Crystal record: Pd2Ga3 (P63/mmc)

This crystal was modelled from Pd2Sn3 (P63/mmc) by replacing Sn by Ga.

Method
Structure relaxed by r2SCAN in our DFT code. Relaxed separately: the hybrid HSE06 (our DFT code), PBEsol (our DFT code) and the machine-learned potential PET-OMat-S.

Computing times, on virtual CPUs of a shared AMD EPYC server
Method | k-points | One run
r2SCAN (our DFT code) | 9×9×3 | 39 s on 1 CPU
r2SCAN (VASP) | 9×9×3 | not given
PBEsol (our DFT code) | 9×9×3 | 23 s on 1 CPU
r2SCAN (our DFT code, second run) | 9×9×3 | 34 s on 1 CPU
rMS-RPBEl (VASP) | 9×9×3 | not given
HSE06 (our DFT code) | 9×9×3 | 37 s on 8 CPUs
PET-OMat-S | n/a | under 1 s on 1 CPU
One run is the wall time to compute the 10-atom cell from scratch, at fixed geometry with those k-points, plus any analysis of its bands, orbitals and charges, which differs between methods.

A machine-learned potential finds that this structure, once disturbed, distorts and gains at least 37 meV per atom. HSE06 tends to make a metal's bands too wide and its moments too large, so a GGA is often nearer to measurement. The density of states is a broadened average over interpolated bands, and can be 20% or more from the value at the Fermi level itself.

Properties
Property | Method and value
Formation energy (eV/atom) | r2SCAN gives −0.449, HSE06 gives −0.558, PBEsol gives −0.452, PET-OMat-S gives −0.435
Volume per atom (Å³) | r2SCAN gives 17.02, HSE06 gives 17.15, PBEsol gives 16.78, PET-OMat-S gives 17.77
Density of states at E_F (states/eV per atom) | r2SCAN gives 0.35, HSE06 gives 0.30, PBEsol gives 0.37
Highest phonon at Γ (cm⁻¹) | HSE06 gives 196, PBEsol gives 201, PET-OMat-S gives 183

It has no band gap in r2SCAN. It has none in HSE06 either.

Stability
At 0 K, PBEsol finds almost no stiffness against one strain.

Structure
data_Pd2Ga3
_symmetry_space_group_name_H-M 'P63/mmc'
_symmetry_Int_Tables_number 194
_cell_length_a 3.807
_cell_length_b 3.807
_cell_length_c 13.563
_cell_angle_alpha 90
_cell_angle_beta 90
_cell_angle_gamma 120
loop_
_atom_site_label
_atom_site_fract_x
_atom_site_fract_y
_atom_site_fract_z
Pd1 0.3333 0.6667 0.146
Ga1 0 0 0.25
Ga2 0.6667 0.3333 0.0552